Monoclinic BeZnHg4TeSe5 from first principles

BeZnHg4TeSe5 was modelled from BeHg2Te3 (Cmc21) by replacing 83.3% of the Te by Se in an ordered pattern, then replacing 50% of the Be by Zn in an ordered pattern.

How was it computed?
The geometry is from r2SCAN (our DFT code, 500 eV cutoff) under symmetry constraints. Single-point runs followed with the hybrid HSE06 (VASP).

Computing times, on virtual CPUs of a shared Intel Xeon server
Method | k-points | One run
r2SCAN (our DFT code) | 4×4×4 | 4.1 min on 2 CPUs
TASK (VASP) | 4×4×4 | not given
r2SCAN+SOC (our DFT code) | 4×4×4 | 6.3 min on 4 CPUs
M06-HF (VASP) | 2×2×2 | not given
HSE06 (VASP) | 2×2×2 | not given
One run is the wall time to compute the 12-atom cell from scratch, at fixed geometry with those k-points, plus any analysis of its bands, orbitals and charges, which differs between methods.

Spin-orbit coupling is left out of the properties listed below, though the crystal holds Hg and Te.

Where are the atoms?
The crystal is monoclinic (Cm). Its primitive cell in extended XYZ format, in Å:
12
Lattice="-7.2783 0.0223 0.0078 -3.5777 6.3382 -0.0078 -0.0309 -0.0528 -6.9778" pbc="T T T"
Zn -6.07 2.085 -3.511
Be -4.85 4.168 -6.755
Se -5.927 2.329 -5.965
Se -8.353 2.117 -2.697
Se -2.665 4.18 -6.196
Se -4.925 0.109 -2.697
Se -5.907 6.08 -6.196
Te -4.91 4.065 -2.256
Hg -8.397 2.125 -0.024
Hg -2.459 4.224 -3.542
Hg -4.897 0.074 -0.024
Hg -5.969 6.28 -3.542

What is known of its stability?
At 0 K, r2SCAN finds no imaginary vibration at the zone centre. Its r2SCAN energy of mixing from Be2Hg4TeSe5 and Zn2Hg4TeSe5 in the Cm structure is +8 meV/atom.

What does the calculation predict?
Property | r2SCAN | HSE06
Band gap (eV) | 0.25 | 0.75
Formation energy (eV/atom) | −0.406 | n/a
Volume per atom (Å³) | 26.78 | n/a

The r2SCAN gap is so narrow that the bands may be crossed or inverted. M06-HF typically makes a semiconductor's gap 4.5 eV too wide. The hybrid M06-HF in the program VASP disagrees on the band gap, giving 5.68 eV. Local-orbital PBEsol in the program GPAW disagrees on the band gap, giving 0.00 eV.